Hf2Ni2GaSb (I-42d)

Hf2Ni2GaSb was modelled from Zr2Ni2GaSb (I-42d) by replacing Zr by Hf.

How was it computed?
VASP relaxed the cell in HSE06, with PBE PAW potentials (Ni, Ga_d, Sb_GW, Hf_pv), a 450 eV cutoff, Gaussian smearing of 0.02 eV, 25% exact exchange screened at 0.2 1/Å, and energies, forces and stresses corrected to twice the k-points along each axis by r2SCAN's change. That geometry also served for mBJ (VASP). A copy was also relaxed with r2SCAN (VASP) and the machine-learned potential SevenNet-l3i5.

Computing times, on virtual CPUs of a shared Intel Xeon server
Method | k-points | One run
HSE06 (VASP) | 2×2×2 | not given
r2SCAN (VASP) | 6×6×6 | not given
mBJ (VASP) | 6×6×6 | not given
SevenNet-l3i5 | n/a | under 1 s on 1 CPU
PBEsol+DMFT (w2dynamics) | 6×6×6 | 7.4 min on 8 CPUs
One run is the wall time to compute the 12-atom cell from scratch, at fixed geometry with those k-points, plus any analysis of its bands, orbitals and charges, which differs between methods. Semilocal runs correct the energies, forces and stresses of HSE06 (VASP) for a coarse k-mesh, and a single run's time leaves them out. DMFT's k-points and times are for primitive cells, which can have fewer atoms, and one run covers its bands and all the iterations of its loop.

The properties listed below are for a state with no moment on Ni. Spin-orbit coupling is left out of the properties listed below, though the crystal holds Sb. The HSE06 k-mesh is coarse, which can put its gap about 0.1 eV off.

What does the calculation predict?
Band gap (eV): HSE06 gives 0.61, r2SCAN gives 0.55, mBJ gives 0.41
Formation energy (eV/atom): HSE06 gives −0.781, r2SCAN gives −0.733, SevenNet-l3i5 gives −0.648
Volume per atom (Å³): HSE06 gives 17.49, r2SCAN gives 17.58, SevenNet-l3i5 gives 18.31
Bulk modulus (GPa): SevenNet-l3i5 gives 137
Harmonic-mean electron mass (m_e): r2SCAN gives 0.565
Harmonic-mean hole mass (m_e): r2SCAN gives 0.53

In HSE06 the gap is direct; the valence edge is mainly Hf d; the conduction edge is mainly Ni d and Hf d. Dynamical mean-field theory (PBEsol+DMFT in w2dynamics; U = 8.5 eV and J = 0.93 eV on Ni d; a static U of 2 eV on Sb p) describes the paramagnet at 600 K. Such results depend on U and J, and a gap is typically 0.6 eV off. The paramagnet is an insulator, whose states are 18% Ni d just below the gap and 28% just above. It has a gap of about 0.4 eV and no large unscreened d moment.

What is known of its stability?
At 0 K, SevenNet-l3i5 finds no imaginary vibration at the zone centre.

Where are the atoms?
The crystal is tetragonal, I-42d (No. 122), with a = 5.945 Å, c = 11.873 Å. Its sites are Ni 8d (1/4, 0.248, 0.3750); Ga 4a (0, 0, 0); Hf 8c (0, 0, 0.2423); Sb 4b (0, 0, 1/2).